Relaxed structures: SnSi3

One point defect at a time was put into SnSi3: Si vacancy (site 4 of 6); Si vacancy (site 5 of 6). The perfect cell has 32 atoms. Its lattice was held, and the atoms relaxed.

SnSi3 (P1), relaxed in r2SCAN:
32
Lattice="-6.6907 -6.0575 -0.0091 -5.4836 2.0192 -6.9313 7.8979 -2.0192 -6.913" pbc="T T T"
Si 0.472 -2.019 -13.142
Sn 1.179 0 -11.724
Si -2.953 -6.058 -11.388
Si -2.953 -2.019 -11.388
Sn -2.421 -4.038 -9.908
Sn 4.27 -2.019 -9.899
Sn -2.421 0.001 -9.908
Si 0.11 -4.039 -9.359
Si 0.11 0 -9.359
Si 0.613 -6.057 -8.163
Si -6.078 -4.038 -8.172
Si 0.613 -2.019 -8.163
Si -3.759 -4.039 -7.673
Si 2.932 -2.019 -7.664
Si -3.759 0 -7.673
Si -9.77 -4.038 -6.558
Si -3.079 -6.058 -6.549
Si 3.611 -4.038 -6.54
Si -3.079 -2.019 -6.549
Si -0.735 -6.058 -6.22
Si -7.426 -4.039 -6.229
Si -0.735 -2.019 -6.22
Sn -0.028 -4.038 -4.802
Sn -6.718 -2.019 -4.811
Sn -0.028 0 -4.802
Si -4.16 -6.058 -4.465
Si -4.16 -2.019 -4.465
Sn -3.628 -4.038 -2.986
Si -1.097 -4.039 -2.437
Si -1.097 0 -2.437
Si -0.594 -2.019 -1.241
Si -4.966 -4.039 -0.751

SnSi3 (P1), relaxed in PBEsol:
32
Lattice="-6.672 -6.0428 -0.0087 -5.4678 2.0143 -6.9068 7.8762 -2.0143 -6.8895" pbc="T T T"
Si 0.47 -2.015 -13.101
Sn 1.177 0 -11.686
Si -2.943 -6.042 -11.346
Si -2.943 -2.014 -11.346
Sn -2.414 -4.027 -9.868
Sn 4.258 -2.013 -9.859
Sn -2.414 0.001 -9.868
Si 0.113 -4.029 -9.327
Si 0.113 0 -9.327
Si 0.612 -6.043 -8.137
Si -6.06 -4.029 -8.146
Si 0.612 -2.014 -8.137
Si -3.75 -4.029 -7.642
Si 2.922 -2.015 -7.633
Si -3.75 0 -7.642
Si -3.071 -6.043 -6.528
Si -9.743 -4.029 -6.537
Si 3.601 -4.029 -6.52
Si -3.071 -2.014 -6.528
Si -0.734 -6.043 -6.202
Si -7.406 -4.029 -6.211
Si -0.734 -2.015 -6.202
Sn -0.027 -4.028 -4.788
Sn -6.699 -2.014 -4.797
Sn -0.027 0 -4.788
Si -4.147 -6.042 -4.448
Si -4.147 -2.014 -4.448
Sn -3.618 -4.027 -2.97
Si -1.091 -4.029 -2.429
Si -1.091 0 -2.429
Si -0.592 -2.014 -1.239
Si -4.954 -4.029 -0.743

A neutral Si vacancy (site 4 of 6) in SnSi3 (P1), 32-atom cell, relaxed in r2SCAN:
31
Lattice="-6.6907 -6.0575 -0.0091 -5.4836 2.0192 -6.9313 7.8979 -2.0192 -6.913" pbc="T T T"
Si 0.439 -2.033 -13.102
Sn 1.118 0.039 -11.722
Si -3.022 -6.049 -11.41
Si -3.142 -2.022 -11.373
Sn -2.461 -4.029 -9.911
Sn 4.253 -2.021 -9.928
Sn -2.488 -0.002 -9.914
Si 0.096 -4.044 -9.386
Si 0.042 -0.049 -9.343
Si 0.726 -6.021 -8.211
Si -6.241 -4.079 -8.221
Si 0.611 -2.056 -8.166
Si -3.871 -4.007 -7.716
Si 2.928 -2.034 -7.668
Si -3.91 -0.023 -7.715
Si -3.1 -6.044 -6.584
Si -9.821 -4.064 -6.572
Si -3.126 -1.997 -6.559
Si 3.562 -4.059 -6.498
Si -0.73 -6.031 -6.3
Si -7.464 -4.079 -6.229
Si -0.754 -1.982 -6.245
Sn -6.635 -2.075 -4.795
Sn 0.078 0.016 -4.757
Sn -0.271 -4.027 -4.735
Si -4.002 -5.919 -4.395
Si -4.023 -2.167 -4.382
Sn -2.73 -4.035 -2.823
Si -1.117 0.054 -2.432
Si -0.783 -1.982 -1.288
Si -4.798 -4.042 -0.83

A neutral Si vacancy (site 4 of 6) in SnSi3 (P1), 32-atom cell, relaxed in PBEsol:
31
Lattice="-6.672 -6.0428 -0.0087 -5.4678 2.0143 -6.9068 7.8762 -2.0143 -6.8895" pbc="T T T"
Si 0.438 -2.029 -13.052
Sn 1.092 0.053 -11.686
Si -3.031 -6.035 -11.376
Si -3.132 -2.009 -11.343
Sn -2.458 -4.017 -9.874
Sn 4.225 -2.039 -9.906
Sn -2.493 0.021 -9.882
Si 0.096 -4.037 -9.357
Si 0.032 -0.04 -9.307
Si 0.736 -6.013 -8.192
Si -6.257 -4.028 -8.212
Si 0.61 -2.049 -8.143
Si -3.883 -3.984 -7.695
Si -3.924 -0.036 -7.692
Si 2.921 -2.027 -7.637
Si -3.106 -6.011 -6.565
Si -9.813 -4.064 -6.56
Si 3.553 -4.058 -6.484
Si -3.126 -1.997 -6.529
Si -0.736 -6 -6.297
Si -7.46 -4.086 -6.203
Si -0.755 -1.977 -6.228
Sn -6.607 -2.082 -4.782
Sn -0.262 -4.014 -4.72
Sn 0.097 0.013 -4.736
Si -3.967 -5.83 -4.355
Si -3.998 -2.241 -4.342
Sn -2.539 -4.023 -2.702
Si -1.123 0.047 -2.43
Si -0.813 -2.01 -1.306
Si -4.771 -4.039 -0.849

A neutral Si vacancy (site 5 of 6) in SnSi3 (P1), 32-atom cell, relaxed in r2SCAN:
31
Lattice="-6.6907 -6.0575 -0.0091 -5.4836 2.0192 -6.9313 7.8979 -2.0192 -6.913" pbc="T T T"
Si 0.439 -1.819 -13.069
Sn -5.579 -5.673 -11.687
Si -3.01 -6.025 -11.327
Si -3.052 -2.065 -11.35
Sn -2.507 -0.029 -9.864
Sn -2.412 -4.033 -9.834
Sn 4.233 -1.996 -9.835
Si 0.113 -4.054 -9.275
Si 0.042 -0.005 -9.295
Si -6.159 -4.045 -8.1
Si 0.568 -2.032 -8.096
Si 0.598 -6.022 -8.031
Si -3.813 -4.053 -7.623
Si 2.894 -1.991 -7.591
Si -3.791 0.003 -7.603
Si -3.141 -6.036 -6.486
Si -9.801 -4.024 -6.488
Si 3.579 -4.008 -6.473
Si -3.12 -2.044 -6.496
Si -7.455 -4.038 -6.126
Si -0.771 -2.232 -6.137
Sn -0.131 -4.548 -4.874
Sn -6.759 -1.917 -4.75
Sn -0.085 -0.097 -4.728
Si -4.199 -6.064 -4.406
Si -4.196 -2.004 -4.404
Sn -3.665 -4.036 -2.934
Si -1.123 -4.06 -2.412
Si -1.119 0.061 -2.32
Si -0.635 -1.999 -1.187
Si -4.981 -4.019 -0.687

A neutral Si vacancy (site 5 of 6) in SnSi3 (P1), 32-atom cell, relaxed in PBEsol:
31
Lattice="-6.672 -6.0428 -0.0087 -5.4678 2.0143 -6.9068 7.8762 -2.0143 -6.8895" pbc="T T T"
Si 0.44 -1.889 -13.038
Sn 1.163 0.222 -11.619
Si -3.216 -2.092 -11.35
Si -2.95 -6.011 -11.256
Sn -2.55 -0.065 -9.858
Sn -2.415 -3.978 -9.787
Sn 4.241 -1.991 -9.751
Si 0.016 -0.017 -9.27
Si 0.132 -3.989 -9.215
Si -6.14 -4.027 -8.113
Si 0.609 -1.976 -8.023
Si 0.626 -5.934 -7.913
Si -3.808 -4.023 -7.575
Si -3.795 0.025 -7.578
Si 2.951 -1.9 -7.489
Si -9.771 -3.997 -6.467
Si -3.117 -2.005 -6.48
Si 3.559 -3.964 -6.411
Si -3.004 -5.906 -6.35
Si -7.431 -4.036 -6.128
Si -0.776 -2.212 -6.104
Sn -0.328 -4.795 -5.243
Sn -6.723 -1.95 -4.717
Sn -0.112 -0.087 -4.678
Si -4.224 -6.034 -4.362
Si -4.164 -1.989 -4.371
Sn -3.627 -4.025 -2.906
Si -1.069 -4.081 -2.543
Si -1.106 0.097 -2.242
Si -0.638 -2.034 -1.23
Si -4.933 -3.964 -0.665
